Relaxed structures: Ge2SSe

The amount of As in Ge2SSe was varied, by putting it in place of one Se atom (site 2 of 3) in cells of 32 and 16 atoms. In each cell the atoms and the lattice relaxed.

Ge2SSe (Pm), relaxed in r2SCAN+rVV10 (our DFT code):
{"group": "Pm", "cell": {"a": 4.489, "b": 7.415, "c": 10.814, "beta": 90.19}, "sites": [["Ge", "1a", 0.6047, 0, 0.3699], ["Ge", "1a", 0.8645, 0, 0.8783], ["Ge", "1b", 0.6127, 0.5, 0.3731], ["Ge", "1b", 0.8743, 0.5, 0.8764], ["Ge", "2c", 0.1229, 0.2421, 0.1201], ["Ge", "2c", 0.383, 0.2586, 0.6311], ["S", "1a", 0.481, 0, 0.1499], ["S", "1b", 0.0238, 0.5, 0.6598], ["S", "2c", 0.5195, 0.2516, 0.848], ["Se", "1a", 0.01, 0, 0.6507], ["Se", "1b", 0.496, 0.5, 0.1421], ["Se", "2c", 0.991, 0.2488, 0.3507]]}

Ge2SSe (Pm), relaxed in rVV10 (our DFT code):
{"group": "Pm", "cell": {"a": 4.466, "b": 7.677, "c": 11.046, "beta": 90.33}, "sites": [["Ge", "1a", 0.6123, 0, 0.3689], ["Ge", "1a", 0.8554, 0, 0.8775], ["Ge", "1b", 0.6219, 0.5, 0.3735], ["Ge", "1b", 0.8679, 0.5, 0.8748], ["Ge", "2c", 0.1311, 0.2418, 0.1203], ["Ge", "2c", 0.3748, 0.2587, 0.6324], ["S", "1a", 0.4985, 0, 0.1476], ["S", "1b", 0.0049, 0.5, 0.6566], ["S", "2c", 0.5019, 0.2517, 0.8506], ["Se", "1a", 0.9908, 0, 0.648], ["Se", "1b", 0.5132, 0.5, 0.1409], ["Se", "2c", 0.0098, 0.2488, 0.3528]]}

Ge2SSe (Pm), relaxed in LDA (SIESTA) (doubtful: it relaxed to a cell whose proportions differ from the given one's by over 8%):
{"group": "Pm", "cell": {"a": 4.194, "b": 7.587, "c": 10.566, "beta": 90.25}, "sites": [["Ge", "1a", 0.5952, 0, 0.3745], ["Ge", "1a", 0.867, 0, 0.8863], ["Ge", "1b", 0.6069, 0.5, 0.3834], ["Ge", "1b", 0.8838, 0.5, 0.8801], ["Ge", "2c", 0.1183, 0.2414, 0.1107], ["Ge", "2c", 0.391, 0.2592, 0.6273], ["S", "1a", 0.5067, 0, 0.1426], ["S", "1b", 0.9973, 0.5, 0.6513], ["S", "2c", 0.496, 0.2523, 0.8556], ["Se", "1a", 0.9885, 0, 0.6466], ["Se", "1b", 0.5162, 0.5, 0.1404], ["Se", "2c", 0.0139, 0.2485, 0.3539]]}

As substituting for Se (site 2 of 3) in Ge2SSe (Pm), 12.5% As, relaxed in r2SCAN+rVV10 (our DFT code):
32
Lattice="-4.4436 7.3603 0.0114 -4.4462 -7.3619 0.0141 4.4144 -0.0011 10.8055" pbc="T T T"
Ge -3.895 -5.581 1.295
Ge -3.928 -1.811 1.311
Ge -3.931 5.605 1.322
Ge -3.994 1.788 1.396
Se -2.27 3.686 1.488
Se -2.222 -3.686 1.56
S -6.739 0 1.638
S -2.33 -0.007 1.56
Se -4.495 -1.874 3.838
Se -0.058 -1.783 3.837
Se -0.113 1.826 3.795
Ge -1.871 0.025 3.916
As -4.374 1.823 3.899
Ge -6.115 0.026 4.03
Ge -1.819 3.659 3.973
Ge -1.629 -3.711 4.066
Ge -2.753 -5.462 6.814
Ge -2.742 -1.916 6.828
Ge -2.763 1.904 6.813
Ge -2.744 5.465 6.83
Se 0.016 0.002 7.044
S 0.075 -3.673 7.135
Se -4.428 -0.011 7.051
S 0.083 3.675 7.132
S -2.165 -1.851 9.185
S 2.28 -1.854 9.175
S -2.164 1.85 9.189
S 2.284 1.85 9.155
Ge -0.575 -3.685 9.483
Ge -0.607 0.008 9.524
Ge 3.831 0 9.493
Ge -0.563 3.669 9.495

As substituting for Se (site 2 of 3) in Ge2SSe (Pm), 12.5% As, relaxed in rVV10 (our DFT code):
32
Lattice="-4.4431 7.6218 0.0313 -4.4464 -7.6238 0.0351 4.365 -0.0018 11.0195" pbc="T T T"
Ge -3.827 -5.783 1.318
Ge -3.866 -1.867 1.354
Ge -3.87 5.801 1.363
Ge -3.945 1.847 1.464
Se -2.182 3.81 1.524
Se -2.129 -3.815 1.586
S -2.24 -0.006 1.592
S -6.644 -0.005 1.669
Se 0.047 -1.851 3.939
Se 0.012 1.89 3.88
Se -4.395 -1.934 3.961
Ge -1.787 0.032 4.009
As -4.314 1.884 4.04
Ge -6.078 0.012 4.133
Ge -1.732 3.783 4.075
Ge -1.585 -3.828 4.172
Ge 1.581 1.971 6.948
Ge -2.849 -1.989 7.01
Ge 1.595 -1.96 6.981
Ge -2.872 1.97 6.99
Se -4.574 -0.013 7.191
Se -0.14 0.005 7.16
S -0.074 3.804 7.247
S -0.068 -3.803 7.251
S -2.308 -1.922 9.43
S 2.136 -1.917 9.402
S -2.307 1.915 9.439
S 2.137 1.918 9.366
Ge -0.676 -3.819 9.671
Ge -0.715 0.011 9.722
Ge 3.717 0.005 9.67
Ge -0.661 3.796 9.685

As substituting for Se (site 2 of 3) in Ge2SSe (Pm), 12.5% As, relaxed in LDA (SIESTA) (doubtful: it relaxed to a cell whose proportions differ from the given one's by over 8%):
32
Lattice="-4.1796 7.5124 0.0294 -4.1903 -7.519 0.0465 4.094 -0.0094 10.5067" pbc="T T T"
Ge -3.633 -5.711 1.156
Ge -3.676 -1.838 1.182
Ge -3.679 5.718 1.197
Ge -3.746 1.811 1.325
Se -2.016 3.751 1.437
Se -1.971 -3.767 1.523
S -2.054 -0.004 1.455
S -6.199 -0.014 1.557
Se 0.052 1.857 3.724
Se -4.098 -1.905 3.797
Se 0.077 -1.825 3.78
Ge -1.734 0.037 3.871
As -4.006 1.845 3.88
Ge -5.756 0.019 4.036
Ge -1.668 3.726 3.986
Ge -1.518 -3.787 4.125
Ge -2.678 -5.579 6.601
Ge -2.653 -1.988 6.628
Ge -2.684 1.935 6.589
Ge -2.644 5.579 6.626
S -0.13 -3.75 6.845
Se -4.351 -0.029 6.846
Se -0.188 0.003 6.816
S -0.148 3.739 6.844
S 1.948 -1.901 9.029
S 1.951 1.896 8.979
S -2.238 -1.911 9.058
S -2.244 1.882 9.062
Ge -0.611 -3.774 9.285
Ge 3.513 0.002 9.317
Ge -0.595 3.726 9.304
Ge -0.666 0.009 9.384

As substituting for Se (site 2 of 3) in Ge2SSe (Pm), 25% As, relaxed in r2SCAN+rVV10 (our DFT code):
16
Lattice="4.4907 0.0099 -0.0133 0.0183 7.3242 0.0339 -0.0342 0.0496 10.6987" pbc="T T T"
Ge 0.485 1.765 1.315
Ge 0.499 5.534 1.3
Se 2.164 3.64 1.556
S 2.101 7.309 1.619
As 4.444 1.789 3.765
Se 4.383 5.488 3.78
Ge 2.69 0.04 3.945
Ge 2.763 3.592 4.042
Ge 1.747 1.971 6.698
Ge 1.755 5.512 6.715
Se 0.06 0.084 6.959
S 0.141 3.739 7.06
S 2.351 1.918 9.067
S 2.36 5.559 9.084
Ge 3.89 0.084 9.418
Ge 3.948 3.722 9.399

As substituting for Se (site 2 of 3) in Ge2SSe (Pm), 25% As, relaxed in rVV10 (our DFT code):
16
Lattice="4.4733 0.0149 -0.0211 0.0258 7.5849 0.075 -0.0517 0.11 11.0138" pbc="T T T"
Ge 0.547 1.815 1.353
Ge 0.546 5.721 1.388
Se 2.252 3.759 1.611
S 2.189 7.557 1.683
As 0.04 1.822 3.898
Se 4.469 5.67 3.941
Ge 2.752 7.614 4.109
Ge 2.805 3.711 4.185
Ge 1.683 2.128 6.946
Ge 1.693 5.785 6.975
Se 4.421 0.184 7.094
S 0.028 3.952 7.265
S 2.231 2.053 9.371
S 2.242 5.83 9.41
Ge 3.81 0.153 9.649
Ge 3.871 3.926 9.665

As substituting for Se (site 2 of 3) in Ge2SSe (Pm), 25% As, relaxed in LDA (SIESTA) (doubtful: it relaxed to a cell whose proportions differ from the given one's by over 8%):
16
Lattice="4.1665 0.0206 -0.0176 0.0342 7.4934 0.1053 -0.0425 0.1554 10.5978" pbc="T T T"
Ge 0.462 1.831 1.225
Ge 0.472 5.692 1.275
Se 2.155 3.749 1.565
S 2.121 7.493 1.591
As 0.124 1.814 3.776
Ge 2.488 0.091 3.891
Se 0.052 5.609 3.86
Ge 2.578 3.68 4.147
Ge 1.625 2.134 6.662
Ge 1.641 5.736 6.683
Se 4.076 0.213 6.813
S 4.134 3.951 6.94
S 2.021 2.051 9.084
S 2.036 5.772 9.122
Ge 3.589 0.156 9.369
Ge 3.66 3.889 9.375
